Relaxed structures: SiAsS

One point defect at a time was put into a sheet of SiAsS: Si vacancy; As-on-S antisite; As vacancy. The perfect cell has 36 atoms. Its lattice was held, and the atoms relaxed.

A sheet of SiAsS, relaxed in HSE06 (VASP):
36
Lattice="0.0119 -11.7093 0 13.2515 0.0135 0 0 0 15.7402" pbc="T T F"
S 4.196 -9.912 6.48
S 8.614 -9.907 6.48
S 13.031 -9.903 6.48
S 4.19 -4.057 6.48
S 8.608 -4.052 6.48
S 13.025 -4.048 6.48
As 2.151 -6.986 6.844
As 6.568 -6.982 6.844
As 10.985 -6.977 6.844
As 2.145 -1.132 6.844
As 6.562 -1.127 6.844
As 10.979 -1.123 6.844
Si 0.63 -11.311 7.87
Si 5.047 -11.307 7.87
Si 9.465 -11.302 7.87
Si 0.627 -8.519 7.87
Si 5.045 -8.514 7.87
Si 9.462 -8.51 7.87
Si 0.624 -5.457 7.87
Si 5.042 -5.452 7.87
Si 9.459 -5.448 7.87
Si 0.622 -2.664 7.87
Si 5.039 -2.66 7.87
Si 9.456 -2.655 7.87
As 3.518 -6.985 8.896
As 7.935 -6.98 8.896
As 12.352 -6.976 8.896
As 3.512 -1.13 8.896
As 7.929 -1.126 8.896
As 12.346 -1.121 8.896
S 1.479 -9.914 9.26
S 5.896 -9.91 9.26
S 10.313 -9.905 9.26
S 1.473 -4.06 9.26
S 5.89 -4.055 9.26
S 10.307 -4.051 9.26

A sheet of SiAsS, relaxed in PBEsol (GPAW):
36
Lattice="0.0119 -11.7185 0 12.73 0.0129 0 0 0 15.7402" pbc="T T F"
S 3.954 -9.92 6.484
S 8.197 -9.915 6.484
S 12.44 -9.911 6.484
S 3.948 -4.06 6.484
S 8.191 -4.056 6.484
S 12.434 -4.052 6.484
As 2.112 -6.992 6.794
As 6.355 -6.988 6.794
As 10.598 -6.983 6.794
As 2.106 -1.133 6.794
As 6.349 -1.128 6.794
As 10.593 -1.124 6.794
Si 0.606 -11.323 7.87
Si 4.849 -11.319 7.87
Si 9.093 -11.314 7.87
Si 0.603 -8.523 7.87
Si 4.846 -8.519 7.87
Si 9.09 -8.514 7.87
Si 0.6 -5.464 7.87
Si 4.843 -5.46 7.87
Si 9.087 -5.455 7.87
Si 0.597 -2.664 7.87
Si 4.84 -2.659 7.87
Si 9.084 -2.655 7.87
As 3.335 -6.991 8.946
As 7.578 -6.986 8.946
As 11.821 -6.982 8.946
As 3.329 -1.131 8.946
As 7.572 -1.127 8.946
As 11.815 -1.123 8.946
S 1.499 -9.922 9.256
S 5.742 -9.918 9.256
S 9.985 -9.913 9.256
S 1.493 -4.063 9.256
S 5.736 -4.059 9.256
S 9.98 -4.054 9.256

A sheet of SiAsS, relaxed in r2SCAN (VASP):
36
Lattice="0.0119 -11.7319 0 13.2697 0.0135 0 0 0 15.7402" pbc="T T F"
S 4.194 -9.931 6.479
S 8.618 -9.926 6.479
S 13.041 -9.922 6.479
S 4.188 -4.065 6.479
S 8.612 -4.06 6.479
S 13.035 -4.056 6.479
As 2.152 -7 6.84
As 6.575 -6.995 6.84
As 10.998 -6.991 6.84
As 2.146 -1.134 6.84
As 6.569 -1.129 6.84
As 10.992 -1.125 6.84
Si 0.631 -11.33 7.87
Si 5.054 -11.326 7.87
Si 9.478 -11.321 7.87
Si 0.628 -8.538 7.87
Si 5.052 -8.534 7.87
Si 9.475 -8.529 7.87
Si 0.625 -5.464 7.87
Si 5.048 -5.46 7.87
Si 9.472 -5.455 7.87
Si 0.622 -2.672 7.87
Si 5.046 -2.668 7.87
Si 9.469 -2.663 7.87
As 3.525 -6.998 8.9
As 7.948 -6.994 8.9
As 12.371 -6.989 8.9
As 3.519 -1.132 8.9
As 7.942 -1.128 8.9
As 12.365 -1.123 8.9
S 1.488 -9.933 9.262
S 5.912 -9.929 9.262
S 10.335 -9.924 9.262
S 1.482 -4.067 9.262
S 5.906 -4.063 9.262
S 10.329 -4.058 9.262

A sheet of SiAsS, relaxed in SG4 (VASP):
36
Lattice="0.0119 -11.6714 0 12.586 0.0128 0 0 0 15.7402" pbc="T T F"
S 3.899 -9.88 6.49
S 8.094 -9.876 6.49
S 12.29 -9.871 6.49
S 3.893 -4.044 6.49
S 8.088 -4.04 6.49
S 12.284 -4.036 6.49
As 2.097 -6.964 6.787
As 6.293 -6.959 6.787
As 10.488 -6.955 6.787
As 2.091 -1.128 6.787
As 6.287 -1.124 6.787
As 10.482 -1.119 6.787
Si 0.599 -11.276 7.87
Si 4.795 -11.271 7.87
Si 8.99 -11.267 7.87
Si 0.596 -8.491 7.87
Si 4.792 -8.486 7.87
Si 8.987 -8.482 7.87
Si 0.593 -5.44 7.87
Si 4.789 -5.436 7.87
Si 8.984 -5.431 7.87
Si 0.59 -2.655 7.87
Si 4.786 -2.651 7.87
Si 8.981 -2.646 7.87
As 3.288 -6.963 8.953
As 7.483 -6.958 8.953
As 11.678 -6.954 8.953
As 3.282 -1.127 8.953
As 7.477 -1.123 8.953
As 11.672 -1.118 8.953
S 1.492 -9.882 9.25
S 5.687 -9.878 9.25
S 9.883 -9.874 9.25
S 1.486 -4.047 9.25
S 5.681 -4.042 9.25
S 9.877 -4.038 9.25

A neutral Si vacancy in a sheet of SiAsS, 36-atom cell, relaxed in HSE06 (VASP):
35
Lattice="0.0119 -11.7093 0 13.2515 0.0135 0 0 0 15.7402" pbc="T T F"
S 4.251 -9.886 6.36
S 12.763 -9.852 6.359
S 4.126 -4.029 6.358
S 8.691 -9.908 6.504
S 12.941 -4.106 6.507
S 8.834 -4.009 6.505
As 11.061 -7.014 6.938
As 6.516 -6.929 6.893
As 6.502 -1.133 6.889
As 1.876 -7.184 6.994
As 11.156 -1.039 6.957
As 1.615 -0.845 7.035
Si 4.96 -11.29 7.827
Si 5.01 -8.535 7.826
Si 4.912 -5.399 7.798
Si 4.864 -2.614 7.806
Si 9.552 -11.285 7.913
Si 0.628 -9.209 7.87
Si 9.496 -8.53 7.915
Si 0.624 -5.419 7.87
Si 9.589 -5.394 7.942
Si 0.622 -2.752 7.87
Si 9.63 -2.609 7.934
As 12.627 -7.173 8.746
As 12.876 -0.834 8.705
As 3.442 -7.022 8.802
As 7.988 -6.927 8.847
As 3.336 -1.047 8.783
As 7.989 -1.131 8.851
S 5.818 -9.911 9.236
S 1.557 -4.117 9.233
S 5.663 -4.013 9.235
S 1.746 -9.863 9.381
S 10.258 -9.88 9.38
S 10.371 -4.023 9.383

A neutral Si vacancy in a sheet of SiAsS, 36-atom cell, relaxed in PBEsol (GPAW):
35
Lattice="0.0119 -11.7185 0 12.73 0.0129 0 0 0 15.7402" pbc="T T F"
S 4.113 -9.958 6.293
S 3.828 -4.015 6.423
S 8.199 -9.96 6.542
S 12.09 -9.629 6.479
S 12.384 -4.16 6.502
S 8.401 -4.029 6.484
As 2.031 -7.082 6.731
As 6.325 -1.212 6.813
As 10.692 -7.258 6.914
As 6.274 -6.877 6.869
As 10.719 -1.001 6.86
As 1.579 -0.843 7.031
Si 4.831 -11.342 7.792
Si 4.882 -8.609 7.768
Si 4.672 -2.621 7.845
Si 9.111 -11.338 7.948
Si 0.603 -8.717 7.87
Si 0.6 -5.561 7.87
Si 4.625 -5.407 7.863
Si 9.305 -5.402 7.877
Si 0.597 -2.808 7.87
Si 9.252 -2.616 7.895
Si 9.055 -8.604 7.972
As 12.342 -0.832 8.709
As 3.242 -7.265 8.826
As 7.659 -6.876 8.871
As 7.596 -1.211 8.927
As 3.202 -1.009 8.88
As 11.902 -7.072 9.009
S 5.741 -9.962 9.198
S 1.544 -4.171 9.238
S 1.848 -9.64 9.261
S 5.526 -4.032 9.256
S 10.099 -4.008 9.317
S 9.826 -9.952 9.447

A neutral Si vacancy in a sheet of SiAsS, 36-atom cell, relaxed in r2SCAN (VASP):
35
Lattice="0.0119 -11.7319 0 13.2697 0.0135 0 0 0 15.7402" pbc="T T F"
S 4.265 -9.914 6.338
S 4.134 -4.03 6.342
S 12.775 -9.84 6.374
S 8.683 -9.933 6.52
S 12.954 -4.135 6.506
S 8.81 -4.016 6.524
As 1.934 -7.176 6.946
As 6.541 -6.945 6.877
As 6.527 -1.137 6.872
As 11.048 -7.027 6.966
As 11.151 -1.043 6.958
As 1.623 -0.871 7.035
Si 4.981 -11.315 7.808
Si 5.034 -8.564 7.804
Si 4.94 -5.398 7.777
Si 4.887 -2.618 7.792
Si 9.551 -11.311 7.932
Si 0.629 -9.14 7.87
Si 9.492 -8.56 7.936
Si 0.625 -5.466 7.87
Si 0.622 -2.785 7.87
Si 9.627 -2.613 7.948
Si 9.58 -5.394 7.963
As 12.888 -0.859 8.706
As 12.589 -7.165 8.794
As 3.475 -7.035 8.774
As 3.36 -1.051 8.782
As 7.982 -6.943 8.863
As 7.984 -1.135 8.869
S 5.846 -9.936 9.221
S 1.563 -4.147 9.234
S 5.707 -4.019 9.216
S 1.754 -9.851 9.366
S 10.264 -9.907 9.402
S 10.383 -4.024 9.398

A neutral Si vacancy in a sheet of SiAsS, 36-atom cell, relaxed in SG4 (VASP):
35
Lattice="0.0119 -11.6714 0 12.586 0.0128 0 0 0 15.7402" pbc="T T F"
S 12.058 -9.837 6.349
S 3.954 -9.864 6.394
S 3.826 -4.023 6.384
S 8.108 -9.88 6.519
S 12.237 -4.072 6.495
S 8.24 -4.008 6.538
As 10.505 -7.01 6.825
As 6.27 -6.912 6.808
As 6.267 -1.137 6.802
As 10.589 -1.04 6.852
As 1.837 -7.173 6.992
As 1.569 -0.768 7.036
Si 4.76 -11.261 7.833
Si 4.8 -8.511 7.828
Si 4.689 -5.396 7.797
Si 4.652 -2.613 7.802
Si 9.024 -11.257 7.907
Si 0.597 -9.165 7.87
Si 8.978 -8.507 7.912
Si 0.593 -5.381 7.87
Si 9.084 -5.391 7.943
Si 0.59 -2.711 7.87
Si 9.115 -2.609 7.938
As 11.939 -7.163 8.748
As 12.194 -0.758 8.704
As 3.27 -7.018 8.915
As 7.506 -6.911 8.932
As 7.497 -1.136 8.939
As 3.175 -1.047 8.888
S 5.674 -9.883 9.221
S 1.533 -4.083 9.245
S 5.529 -4.01 9.202
S 9.828 -9.858 9.346
S 1.723 -9.847 9.392
S 9.944 -4.017 9.357

A neutral As-on-S antisite in a sheet of SiAsS, 36-atom cell, spin-polarized, relaxed in HSE06 (VASP):
36
Lattice="0.0119 -11.7093 0 13.2515 0.0135 0 0 0 15.7402" pbc="T T F"
As 4.051 -9.912 6.218
S 8.618 -9.907 6.51
S 13.036 -9.903 6.469
S 4.218 -4.057 6.464
S 8.628 -4.052 6.518
S 12.973 -4.048 6.515
As 2.14 -6.948 6.826
As 2.135 -1.17 6.826
As 6.6 -6.967 6.863
As 10.989 -6.982 6.876
As 6.594 -1.142 6.863
As 10.983 -1.118 6.876
Si 0.648 -11.318 7.846
Si 5.028 -11.32 7.833
Si 0.645 -8.512 7.846
Si 5.025 -8.501 7.833
Si 9.465 -11.303 7.902
Si 9.463 -8.51 7.902
Si 0.604 -5.455 7.887
Si 5.057 -5.446 7.866
Si 9.471 -5.449 7.912
Si 0.601 -2.666 7.887
Si 5.054 -2.667 7.866
Si 9.468 -2.654 7.912
As 3.515 -6.962 8.874
As 7.939 -6.979 8.93
As 12.367 -7.002 8.92
As 3.509 -1.153 8.874
As 7.933 -1.127 8.93
As 12.361 -1.095 8.92
S 1.561 -9.914 9.193
S 5.856 -9.91 9.232
S 10.318 -9.905 9.289
S 1.462 -4.06 9.271
S 5.89 -4.055 9.27
S 10.314 -4.051 9.304

A neutral As-on-S antisite in a sheet of SiAsS, 36-atom cell, spin-polarized, relaxed in PBEsol (GPAW):
36
Lattice="0.0119 -11.7185 0 12.73 0.0129 0 0 0 15.7402" pbc="T T F"
As 3.745 -9.92 6.298
S 8.195 -9.915 6.51
S 12.448 -9.911 6.452
S 3.978 -4.06 6.483
S 8.201 -4.056 6.52
S 12.391 -4.052 6.505
As 6.377 -6.985 6.828
As 10.598 -6.985 6.809
As 2.116 -6.948 6.772
As 2.11 -1.176 6.772
As 6.371 -1.131 6.828
As 10.592 -1.122 6.809
Si 0.628 -11.334 7.822
Si 0.625 -8.512 7.822
Si 4.819 -11.318 7.864
Si 9.097 -11.315 7.892
Si 4.816 -8.52 7.864
Si 9.094 -8.514 7.892
Si 0.583 -5.461 7.876
Si 4.862 -5.453 7.882
Si 9.098 -5.457 7.904
Si 0.581 -2.666 7.876
Si 4.859 -2.665 7.882
Si 9.095 -2.653 7.904
As 3.326 -6.96 8.936
As 3.32 -1.162 8.936
As 7.59 -6.99 8.983
As 11.839 -7.012 8.952
As 7.584 -1.124 8.983
As 11.833 -1.092 8.952
S 1.598 -9.922 9.153
S 5.709 -9.918 9.264
S 10.008 -9.913 9.266
S 1.473 -4.063 9.266
S 5.744 -4.059 9.279
S 9.991 -4.054 9.289

A neutral As-on-S antisite in a sheet of SiAsS, 36-atom cell, spin-polarized, relaxed in r2SCAN (VASP):
36
Lattice="0.0119 -11.7319 0 13.2697 0.0135 0 0 0 15.7402" pbc="T T F"
As 4.07 -9.931 6.206
S 8.623 -9.926 6.509
S 13.039 -9.922 6.471
S 4.218 -4.065 6.46
S 8.632 -4.06 6.518
S 12.983 -4.056 6.514
As 2.135 -6.963 6.822
As 2.129 -1.171 6.822
As 6.612 -6.978 6.859
As 11 -6.995 6.871
As 6.606 -1.147 6.859
As 10.994 -1.121 6.871
Si 0.643 -11.338 7.85
Si 5.041 -11.334 7.827
Si 0.64 -8.531 7.85
Si 5.039 -8.526 7.827
Si 9.479 -11.322 7.904
Si 9.476 -8.529 7.904
Si 0.603 -5.463 7.889
Si 5.065 -5.454 7.864
Si 9.484 -5.456 7.913
Si 0.6 -2.674 7.889
Si 5.062 -2.674 7.864
Si 9.481 -2.662 7.913
As 3.526 -6.981 8.872
As 7.953 -6.993 8.936
As 12.382 -7.013 8.926
As 3.52 -1.15 8.872
As 7.947 -1.129 8.936
As 12.376 -1.099 8.926
S 1.561 -9.933 9.199
S 5.877 -9.929 9.235
S 10.339 -9.924 9.292
S 1.471 -4.067 9.275
S 5.902 -4.063 9.272
S 10.337 -4.058 9.307

A neutral As vacancy in a sheet of SiAsS, 36-atom cell, spin-polarized, relaxed in HSE06 (VASP):
35
Lattice="0.0119 -11.7093 0 13.2515 0.0135 0 0 0 15.7402" pbc="T T F"
S 4.119 -10.125 6.212
S 4.113 -3.843 6.212
S 8.674 -9.932 6.437
S 8.668 -4.027 6.437
S 0.02 -9.79 6.59
S 0.015 -4.187 6.59
As 6.306 -6.982 6.673
As 2.123 -1.132 6.849
As 6.558 -1.127 6.866
As 10.995 -1.123 6.891
As 11.069 -6.977 6.99
Si 4.698 -8.532 7.513
As 2.758 -6.986 7.468
Si 4.695 -5.435 7.513
Si 4.968 -11.304 7.79
Si 4.959 -2.663 7.79
Si 0.684 -11.312 7.943
Si 9.459 -11.302 7.89
Si 9.434 -8.505 7.85
Si 9.431 -5.453 7.85
Si 0.675 -2.663 7.943
Si 9.45 -2.655 7.89
Si 0.927 -8.534 8.082
Si 0.924 -5.441 8.082
As 7.777 -6.981 8.671
As 12.587 -6.976 8.948
As 3.504 -1.13 8.877
As 7.916 -1.126 8.911
As 12.361 -1.121 8.933
S 5.552 -9.712 9.099
S 5.547 -4.254 9.099
S 10.216 -9.88 9.304
S 10.21 -4.076 9.304
S 1.571 -10.054 9.439
S 1.565 -3.92 9.439

A neutral As vacancy in a sheet of SiAsS, 36-atom cell, spin-polarized, relaxed in PBEsol (GPAW):
35
Lattice="0.0119 -11.7185 0 12.73 0.0129 0 0 0 15.7402" pbc="T T F"
S 3.914 -10.154 6.194
S 3.908 -3.826 6.194
S 8.227 -9.946 6.471
S 8.221 -4.025 6.471
S 12.621 -9.793 6.615
As 6.182 -6.988 6.634
S 12.615 -4.169 6.615
As 2.06 -1.133 6.808
As 6.383 -1.128 6.827
As 10.606 -1.124 6.837
As 10.666 -6.983 6.9
As 2.631 -6.991 7.363
Si 4.552 -8.539 7.473
Si 4.548 -5.44 7.473
Si 4.798 -11.317 7.785
Si 4.789 -2.661 7.785
Si 9.093 -11.317 7.903
Si 9.063 -8.508 7.86
Si 9.06 -5.462 7.86
Si 9.084 -2.652 7.903
Si 0.633 -11.327 7.956
Si 0.625 -2.66 7.956
Si 0.844 -8.539 8.095
Si 0.841 -5.447 8.095
As 7.433 -6.986 8.775
As 3.341 -1.131 8.92
As 11.979 -6.982 8.999
As 7.573 -1.127 8.99
As 11.806 -1.123 8.998
S 5.433 -9.709 9.078
S 5.427 -4.268 9.078
S 9.926 -9.887 9.295
S 9.92 -4.081 9.295
S 1.575 -10.061 9.435
S 1.569 -3.924 9.435

A neutral As vacancy in a sheet of SiAsS, 36-atom cell, spin-polarized, relaxed in r2SCAN (VASP):
35
Lattice="0.0119 -11.7319 0 13.2697 0.0135 0 0 0 15.7402" pbc="T T F"
S 4.119 -10.133 6.215
S 4.113 -3.862 6.215
S 8.666 -9.943 6.434
S 8.66 -4.043 6.434
S 13.274 -9.797 6.587
S 13.268 -4.18 6.587
As 6.32 -6.996 6.693
As 6.57 -1.129 6.842
As 2.113 -1.134 6.851
As 11.002 -1.125 6.866
As 11.08 -6.991 6.97
Si 4.716 -8.554 7.532
As 2.772 -6.999 7.536
Si 4.713 -5.441 7.532
Si 4.983 -11.326 7.78
Si 9.451 -8.522 7.847
Si 9.448 -5.463 7.847
Si 4.975 -2.668 7.78
Si 0.672 -11.332 7.944
Si 9.469 -11.321 7.876
Si 0.663 -2.671 7.944
Si 9.46 -2.664 7.876
Si 0.919 -8.555 8.085
Si 0.916 -5.447 8.085
As 7.803 -6.994 8.696
As 12.597 -6.989 8.942
As 3.52 -1.132 8.873
As 7.924 -1.128 8.903
As 12.36 -1.123 8.928
S 5.595 -9.75 9.102
S 5.589 -4.242 9.102
S 10.254 -9.905 9.29
S 10.248 -4.078 9.29
S 1.562 -10.077 9.446
S 1.556 -3.924 9.446
